Computed properties of Lu4AlSiNO8 (P21/c)

This crystal was derived from Y4AlSiNO8 (P21/c) by replacing Y by Lu.

Method
PBEsol: plane-wave DFT (our DFT code), gave the structure
HSE06: hybrid DFT (our DFT code), relaxed for itself
MACE-MPA-0: machine-learned potential, relaxed for itself

Computing times, on virtual CPUs of a shared AMD EPYC server
Method | k-points | One run
PBEsol (our DFT code) | 3×2×2 | 59 s on 4 CPUs
r2SCAN (our DFT code) | 3×2×2 | 61 s on 4 CPUs
r2SCANh (VASP) | 2×1×1 | not given
HSE06 (our DFT code) | 2×2×2 | 2.8 min on 8 CPUs
MACE-MPA-0 | n/a | 1.3 s on 1 CPU
One run is the wall time to compute the 60-atom cell from scratch, at fixed geometry with those k-points, plus any analysis of its bands, orbitals and charges, which differs between methods. Semilocal runs correct the energies, forces and stresses of HSE06 (our DFT code) for a coarse k-mesh, and a single run's time leaves them out.

The HSE06 k-mesh is coarse, which can put its gap about 0.05 eV off.

Structure
The crystal is monoclinic, P21/c (No. 14), with a = 7.422 Å, b = 10.197 Å, c = 10.686 Å, β = 109.2°. Its sites are N 4e (0.041, 0.2509, 0.3871); O 4e (0.280, 0.4799, 0.3185), 4e (0.190, 0.9786, 0.1524), 4e (0.248, 0.2263, 0.2230), 4e (0.665, 0.2545, 0.2671), 4e (0.420, 0.2306, 0.0197), 4e (0.815, 0.2017, 0.0359), 4e (0.566, 0.0083, 0.3937), 4e (0.077, 0.9726, 0.3981); Al 4e (0.258, 0.3174, 0.3671); Si 4e (0.162, 0.8212, 0.1101); Lu 4e (0.175, 0.3833, 0.0688), 4e (0.651, 0.3716, 0.0795), 4e (0.469, 0.0947, 0.1932), 4e (0.013, 0.5993, 0.2793).

Stability
At 0 K, PBEsol finds no imaginary vibration at the zone centre.

Properties
Method | Band gap (eV) | Formation energy (eV/atom) | Volume per atom (Å³) | Bulk modulus (GPa)
PBEsol | 3.55 | −3.182 | 12.73 | 150
HSE06 | 5.07 | −3.267 | 12.92 | 153
MACE-MPA-0 | n/a | −3.379 | 12.92 | 149

In PBEsol the gap is indirect; the valence edge is mainly N p and O p; the conduction edge is mainly Lu s and O s.